Relaxed structures: Mn8Ge

In Mn8Ge, every Mn atom was replaced by V or Re. Each began in the structure of Mn8Ge, and the atoms and the lattice relaxed within its symmetry.

Mn8Ge (I4/mmm), relaxed in BEEF-vdW (VASP):
{"group": "I4/mmm", "cell": {"a": 7.528, "c": 3.546}, "sites": [["Ge", "2a", 0, 0, 0], ["Mn", "8h", 0.1753, 0.1753, 0.5], ["Mn", "8i", 0, 0.343, 0]]}

Mn8Ge (I4/mmm), relaxed in r2SCAN+rVV10 (our DFT code):
{"group": "I4/mmm", "cell": {"a": 7.431, "c": 3.503}, "sites": [["Ge", "2a", 0, 0, 0], ["Mn", "8h", 0.1765, 0.1765, 0.5], ["Mn", "8i", 0, 0.3435, 0]]}

V8Ge (I4/mmm), relaxed in PBEsol (our DFT code):
{"group": "I4/mmm", "cell": {"a": 8.816, "c": 3.031}, "sites": [["Ge", "2a", 0, 0, 0], ["V", "8h", 0.1699, 0.1699, 0.5], ["V", "8i", 0, 0.3347, 0]]}

V8Ge (I4/mmm), relaxed in BEEF-vdW (VASP):
{"group": "I4/mmm", "cell": {"a": 8.918, "c": 3.078}, "sites": [["Ge", "2a", 0, 0, 0], ["V", "8h", 0.1697, 0.1697, 0.5], ["V", "8i", 0, 0.3345, 0]]}

V8Ge (I4/mmm), relaxed in r2SCAN+rVV10 (our DFT code):
{"group": "I4/mmm", "cell": {"a": 8.828, "c": 3.069}, "sites": [["Ge", "2a", 0, 0, 0], ["V", "8h", 0.1693, 0.1693, 0.5], ["V", "8i", 0, 0.334, 0]]}

V8Ge (I4/mmm), relaxed in HSE06 (our DFT code):
{"group": "I4/mmm", "cell": {"a": 8.742, "c": 3.107}, "sites": [["Ge", "2a", 0, 0, 0], ["V", "8h", 0.168, 0.168, 0.5], ["V", "8i", 0, 0.3317, 0]]}

Re8Ge (I4/mmm), relaxed in PBEsol (our DFT code):
{"group": "I4/mmm", "cell": {"a": 8.226, "c": 3.903}, "sites": [["Ge", "2a", 0, 0, 0], ["Re", "8h", 0.1736, 0.1736, 0.5], ["Re", "8i", 0, 0.3411, 0]]}

Re8Ge (I4/mmm), relaxed in BEEF-vdW (VASP):
{"group": "I4/mmm", "cell": {"a": 8.307, "c": 3.941}, "sites": [["Ge", "2a", 0, 0, 0], ["Re", "8h", 0.1745, 0.1745, 0.5], ["Re", "8i", 0, 0.3417, 0]]}

Re8Ge (I4/mmm), relaxed in r2SCAN+rVV10 (our DFT code):
{"group": "I4/mmm", "cell": {"a": 8.234, "c": 3.906}, "sites": [["Ge", "2a", 0, 0, 0], ["Re", "8h", 0.1738, 0.1738, 0.5], ["Re", "8i", 0, 0.3413, 0]]}

Re8Ge (I4/mmm), relaxed in HSE06 (our DFT code):
{"group": "I4/mmm", "cell": {"a": 8.237, "c": 3.908}, "sites": [["Ge", "2a", 0, 0, 0], ["Re", "8h", 0.176, 0.176, 0.5], ["Re", "8i", 0, 0.3426, 0]]}

V8Ge (I4/mmm), held on the lattice of Mn8Ge, relaxed in r2SCAN (our DFT code):
{"group": "I4/mmm", "cell": {"a": 7.451, "c": 3.512}, "sites": [["Ge", "2a", 0, 0, 0], ["V", "8h", 0.1606, 0.1606, 0.5], ["V", "8i", 0, 0.3273, 0]]}

V8Ge (I4/mmm), held on the lattice of Mn8Ge, relaxed in PBEsol (our DFT code):
{"group": "I4/mmm", "cell": {"a": 7.428, "c": 3.498}, "sites": [["Ge", "2a", 0, 0, 0], ["V", "8h", 0.1608, 0.1608, 0.5], ["V", "8i", 0, 0.3275, 0]]}

V8Ge (I4/mmm), held on the lattice of Mn8Ge, relaxed in BEEF-vdW (VASP):
{"group": "I4/mmm", "cell": {"a": 7.528, "c": 3.545}, "sites": [["Ge", "2a", 0, 0, 0], ["V", "8h", 0.161, 0.161, 0.5], ["V", "8i", 0, 0.3277, 0]]}

V8Ge (I4/mmm), held on the lattice of Mn8Ge, relaxed in r2SCAN+rVV10 (our DFT code):
{"group": "I4/mmm", "cell": {"a": 7.431, "c": 3.503}, "sites": [["Ge", "2a", 0, 0, 0], ["V", "8h", 0.1606, 0.1606, 0.5], ["V", "8i", 0, 0.3274, 0]]}

V8Ge (I4/mmm), held on the lattice of Mn8Ge, relaxed in HSE06 (our DFT code):
{"group": "I4/mmm", "cell": {"a": 7.4, "c": 3.496}, "sites": [["Ge", "2a", 0, 0, 0], ["V", "8h", 0.1602, 0.1602, 0.5], ["V", "8i", 0, 0.327, 0]]}
